Relaxed structures: Pb2Cd5Te7

One point defect at a time was put into Pb2Cd5Te7: Cd vacancy (site 1 of 5); Te vacancy (site 1 of 7); Te vacancy (site 7 of 7). The perfect cell has 28 atoms. Its lattice was held, and the atoms relaxed.

Pb2Cd5Te7 (P1), relaxed in PBEsol:
28
Lattice="0 -9.1727 0 9.977 -2.2932 0.4611 -3.7418 4.5863 11.0797" pbc="T T T"
Te 1.934 -6.878 0.089
Te 1.934 -2.292 0.089
Pb 9.919 -6.879 0.614
Pb 9.919 -2.292 0.614
Te 5.552 -9.172 1.363
Te 5.552 -4.585 1.363
Cd 4.033 -6.878 1.996
Cd 4.033 -2.292 1.996
Te -0.891 -4.586 3.067
Te -0.891 0.001 3.067
Cd 7.45 -9.172 3.464
Cd 7.45 -4.586 3.464
Te 2.751 -6.88 4.497
Te 2.751 -2.293 4.497
Cd 1.205 -4.587 4.953
Cd 1.205 0 4.953
Te 6.328 -4.586 6.01
Te 6.328 0 6.01
Cd 4.777 -6.879 6.432
Cd 4.777 -2.293 6.432
Te 0.367 -4.59 7.673
Te 0.367 -0.004 7.673
Pb -1.615 -2.297 8.025
Pb -1.615 2.289 8.025
Te 4.019 -6.878 9.131
Te 4.019 -2.292 9.131
Cd 2.496 -4.585 9.622
Cd 2.496 0.001 9.622

A neutral Cd vacancy (site 1 of 5) in Pb2Cd5Te7 (P1), 28-atom cell, relaxed in PBEsol:
27
Lattice="0 -9.1727 0 9.977 -2.2932 0.4611 -3.7418 4.5863 11.0797" pbc="T T T"
Te 1.713 -6.975 0.152
Te 1.658 -2.255 0.159
Pb 9.699 -6.928 0.779
Pb 9.613 -2.286 0.805
Te 5.743 -9.213 1.264
Te 5.531 -4.559 1.415
Cd 4.103 -7.022 1.843
Cd 4.007 -2.154 1.83
Te -1.052 -4.611 3.23
Cd 7.569 -4.447 3.55
Te 8.571 -1.748 3.853
Te 2.821 -6.931 4.421
Te 2.758 -2.133 4.426
Cd 1.284 -4.511 4.745
Cd 0.997 0.086 4.934
Te 6.834 -0.372 5.803
Te 6.381 -4.682 6.094
Cd 4.941 -7.06 6.27
Cd 4.819 -2.336 6.354
Te 0.478 -4.655 7.557
Te 0.397 0.08 7.757
Pb -1.498 -2.345 8.089
Pb -1.602 2.334 8.083
Te 4.056 -2.3 9.049
Te 4.252 -6.954 9.1
Cd 2.514 -4.626 9.575
Cd 2.591 -0.002 9.73

A neutral Te vacancy (site 1 of 7) in Pb2Cd5Te7 (P1), 28-atom cell, relaxed in PBEsol:
27
Lattice="0 -9.1727 0 9.977 -2.2932 0.4611 -3.7418 4.5863 11.0797" pbc="T T T"
Pb 0.421 -4.657 0.122
Pb 0.177 -0.004 0.202
Te 2.347 -7.056 0.294
Te 2.284 -2.21 0.34
Te 5.408 -4.615 1.521
Cd 4.43 -7.424 2.273
Cd 4.395 -1.908 2.286
Cd 6.62 -9.23 3.215
Te 8.915 -7.068 3.22
Cd 7.536 -4.589 3.394
Te 8.88 -2.106 3.43
Cd 1.172 -4.606 4.493
Te 2.79 -6.916 4.589
Te 2.716 -2.23 4.605
Cd 1.041 0.059 4.874
Te 6.342 -4.572 6.019
Te 6.4 0.02 6.088
Cd 4.797 -6.893 6.608
Cd 4.789 -2.241 6.585
Te 0.139 -4.54 7.264
Te 0.253 0.007 7.68
Pb -1.733 -2.271 8.104
Pb -1.657 2.324 8.167
Cd 2.478 -4.517 8.771
Te 3.879 -6.832 9.279
Te 3.962 -2.259 9.306
Cd 2.317 0.019 9.779

A neutral Te vacancy (site 7 of 7) in Pb2Cd5Te7 (P1), 28-atom cell, relaxed in PBEsol:
27
Lattice="0 -9.1727 0 9.977 -2.2932 0.4611 -3.7418 4.5863 11.0797" pbc="T T T"
Te 1.895 -2.223 0.1
Pb 9.841 -6.828 0.545
Pb 9.751 -2.391 0.507
Te 5.584 -9.214 1.336
Te 5.509 -4.555 1.474
Cd 3.985 -6.908 1.703
Cd 3.995 -2.255 2.091
Te -0.918 0.004 2.971
Te -0.982 -4.512 3.083
Cd 7.411 -9.156 3.495
Cd 7.305 -4.522 3.662
Te 2.642 -6.876 4.225
Te 2.712 -2.269 4.589
Cd 1.149 -4.587 4.947
Cd 1.139 0.018 4.955
Cd 4.943 -6.803 5.736
Te 6.327 0.027 6.079
Te 6.229 -4.441 6.263
Cd 4.591 -2.128 6.688
Te 0.508 0.12 7.712
Te 0.794 -4.661 7.772
Pb -1.253 -2.366 7.945
Pb -1.428 2.428 8.036
Te 3.829 -2.048 9.347
Cd 2.828 0.502 9.738
Cd 2.471 -5.971 9.844
Te -1.97 -2.407 10.975
